Relaxed structures: GaSH

In GaSH, every Ga atom was replaced by Al or In. Each began in the structure of GaSH, and the atoms and the lattice relaxed within its symmetry.

GaSH (P1), relaxed in rev-vdW-DF2 (VASP):
6
Lattice="3.597 0.0007 0.0175 -1.7974 3.1158 0.0012 -0.0955 -0.0802 10.3036" pbc="T T T"
Ga 3.587 0.002 0.068
S 1.783 1.037 1.156
H 1.555 2.807 3.921
H 0.277 0.212 4.057
S 1.71 0.973 6.822
Ga 1.706 3.047 7.921

GaSH (P1), relaxed in r2SCAN+D3(BJ) (VASP):
6
Lattice="3.5743 0.0013 0.0207 -1.7855 3.0959 0.0023 -0.0848 -0.0702 10.1138" pbc="T T T"
Ga 3.564 0.003 0.089
S 1.77 1.03 1.154
H 1.541 2.795 3.847
H 0.276 0.204 3.975
S 1.715 0.98 6.688
Ga 1.711 3.04 7.769

GaSH (P1), relaxed in LDA (SIESTA):
6
Lattice="3.5423 0.0012 0.0022 -1.7695 3.0684 -0.0069 -0.1347 -0.1291 9.6662" pbc="T T T"
Ga 3.525 0.02 0.107
S 1.752 1.044 1.208
H 1.566 2.728 3.545
H 0.276 0.187 3.926
S 1.622 0.908 6.247
Ga 1.623 2.955 7.348

AlSH (P1), relaxed in rev-vdW-DF2 (VASP) (doubtful):
6
Lattice="3.5638 0.0007 0.0158 -1.7808 3.0872 -0.0002 -0.0999 -0.0869 10.4304" pbc="T T T"
Al 3.55 0.003 0.122
S 1.763 1.03 1.186
H 1.541 2.782 3.964
H 0.288 0.206 4.107
S 1.685 0.955 6.887
Al 1.681 3.01 7.962

AlSH (P1), relaxed in r2SCAN+D3(BJ) (VASP):
6
Lattice="3.5501 0.0005 0.0172 -1.7741 3.0753 0.0011 -0.0947 -0.0795 10.3009" pbc="T T T"
Al 1.764 3.075 0.134
S 1.757 1.021 1.175
H 1.526 2.792 3.914
H 0.29 0.197 4.066
S 1.686 0.958 6.798
Al 1.682 3.004 7.851

InSH (started in Pm), relaxed in r2SCAN+D3(BJ) (VASP):
6
Lattice="3.8623 0.0018 0.0279 -1.929 3.3451 0.005 -0.0736 -0.0586 10.285" pbc="T T T"
In 1.916 3.34 0.256
S 1.905 1.103 1.415
H 0.294 0.222 3.978
H 1.695 3.049 3.996
S 1.869 1.074 6.567
In 1.863 3.298 7.751

AlSH (P1), held on the lattice of GaSH, relaxed in rev-vdW-DF2 (VASP):
6
Lattice="3.5969 0.0007 0.0177 -1.7974 3.1157 0.0009 -0.0951 -0.0809 10.3045" pbc="T T T"
Al 3.58 0.004 0.137
S 1.776 1.039 1.185
H 1.569 2.803 3.924
H 0.292 0.209 4.053
S 1.704 0.973 6.794
Al 1.7 3.047 7.854

AlSH (P1), held on the lattice of GaSH, relaxed in r2SCAN+D3(BJ) (VASP):
6
Lattice="3.5745 0.0015 0.0233 -1.7854 3.0963 0.0004 -0.0772 -0.0721 10.0976" pbc="T T T"
Al 3.559 0.001 0.162
S 1.764 1.029 1.187
H 1.55 2.799 3.871
H 0.293 0.209 3.954
S 1.717 0.975 6.638
Al 1.712 3.035 7.679

AlSH (P1), held on the lattice of GaSH, relaxed in LDA (SIESTA):
6
Lattice="3.5424 0.0013 0.003 -1.7695 3.0685 -0.0082 -0.1327 -0.1322 9.6682" pbc="T T T"
Al 3.522 0.022 0.186
S 1.749 1.046 1.257
H 1.563 2.706 3.579
H 0.286 0.197 3.89
S 1.624 0.908 6.202
Al 1.624 2.956 7.272
